Ag2Se3 (Fdd2)

This crystal was modelled from Ag2S3 (Fdd2) by replacing S by Se.

Method
PBEsol: plane-wave DFT (VASP), gave the structure
HSE06: hybrid DFT (VASP), at the PBEsol geometry
MACE-MPA-0: machine-learned potential, relaxed for itself
r2SCAN: meta-GGA DFT (VASP), relaxed for itself

Computing times, on virtual CPUs of a shared Intel Xeon server
Method | k-points | One run
PBEsol (VASP) | 7×7×7 | 2.6 min on 2 CPUs
r2SCAN (VASP) | 7×7×7 | 3 min on 4 CPUs
HSEsol (VASP) | 4×4×4 | 26 min on 16 CPUs
HSE06 (VASP) | 8×8×8 | 1.8 h on 16 CPUs
MACE-MPA-0 | n/a | under 1 s on 1 CPU
One run is the wall time to compute the 10-atom cell from scratch, at fixed geometry with those k-points, plus any analysis of its bands, orbitals and charges, which differs between methods. HSE06 (VASP) takes its exact exchange from every second k-point along each axis.

Structure
The crystal is orthorhombic (Fdd2). Its primitive cell in extended XYZ format, in Å:
10
Lattice="0 0 4.3033 -6.2386 0 -2.1516 0 -8.9075 -2.1516" pbc="T T T"
Se 0 0 2.704
Se -3.119 -4.454 -0.523
Se -1.445 -7.623 -2.264
Se -4.794 -1.285 2.039
Se -1.674 -3.169 0.963
Se -4.564 -5.739 0.963
Ag -0.738 -5.082 2.419
Ag -5.501 -3.825 -1.885
Ag -2.381 -0.629 1.343
Ag -3.857 -8.279 -2.961

Properties
Property | Method and value
Band gap (eV) | PBEsol gives 0.00, HSE06 gives 0.52, r2SCAN gives 0.44
Formation energy (eV/atom) | PBEsol gives 0.036, MACE-MPA-0 gives −0.018
Volume per atom (Å³) | PBEsol gives 23.91, MACE-MPA-0 gives 26.27, r2SCAN gives 25.88
Bulk modulus (GPa) | PBEsol gives 41, MACE-MPA-0 gives 27
Shear modulus (GPa) | PBEsol gives 10, MACE-MPA-0 gives 8
Debye temperature from elasticity (K) | PBEsol gives 150, MACE-MPA-0 gives 130

It has no band gap in PBEsol. MS1 in the program VASP has no result, as it relaxes the crystal to another structure.

Stability
At 0 K, PBEsol finds no imaginary vibration at the zone centre, though r2SCAN finds a vibration that is very soft or unstable. In PBEsol it is unstable against its elements.